Relaxed structures: HfN

In HfN, every Hf atom was replaced by V, Zr or Mo. Each began in the structure of HfN, and the atoms and the lattice relaxed within its symmetry.

ZrN (P63/mmc), relaxed in PBEsol (GPAW) (doubtful):
{"group": "P6_3/mmc", "cell": {"a": 3.738, "c": 4.544}, "sites": [["N", "2c", "1/3", "2/3", 0.25], ["Zr", "2d", "1/3", "2/3", 0.75]]}
